CrMoN2 (R-3m)

This crystal was modelled from TiMoN2 (R-3m; itself made from TiN by substitution) by replacing Ti by Cr.

Method
The geometry is from PBEsol (VASP, 520 eV cutoff) under symmetry constraints. Values from the machine-learned potential MACE-MPA-0 follow a separate relaxation.

Computing times, on virtual CPUs of a shared server
Method | k-points | One run
PBEsol (VASP) | 13×13×13 | 3.6 min on 1 CPU
MACE-MPA-0 | n/a | under 1 s on 1 CPU
One run is the wall time to compute the 4-atom cell from scratch, at fixed geometry with those k-points, plus any analysis of its bands, orbitals and charges, which differs between methods.

A machine-learned potential finds that this structure, once disturbed, distorts and gains at least 65 meV per atom. The density of states is a broadened average over interpolated bands, and can be 20% or more from the value at the Fermi level itself. The Fermi velocity is from interpolated bands, which at times puts it 10 to 20% too low. Bulk CrMoN2 was computed with parallel spins. At its relaxed geometry under PBEsol, the lower of two antiparallel starts ends about 35 meV per magnetic atom lower, so the moment, gap and stability given are not the ground state's.

Properties
Property | PBEsol | MACE-MPA-0
Formation energy (eV/atom) | −0.440 | −0.287
Spin moment per atom (μB) | 0.65 | n/a
Volume per atom (Å³) | 9.24 | 9.63
Bulk modulus (GPa) | n/a | 220
Density of states at E_F (states/eV per atom) | 0.64 | n/a
Mean Fermi velocity (10⁵ m/s) | 3.7 | n/a

It has no band gap in PBEsol, and the states at the Fermi level are mainly Cr d and Mo d.

Stability
At 0 K, MACE-MPA-0 finds it unstable, with imaginary vibration at the zone centre (down to 78i cm⁻¹).

Structure
{"space_group": "R-3m (No. 166, hexagonal axes)", "abc_angstrom": [2.926, 2.926, 14.961], "angles": [90, 90, 120], "sites": [["N", "6c", 0, 0, 0.2571], ["Cr", "3a", 0, 0, 0], ["Mo", "3b", 0, 0, 0.5]]}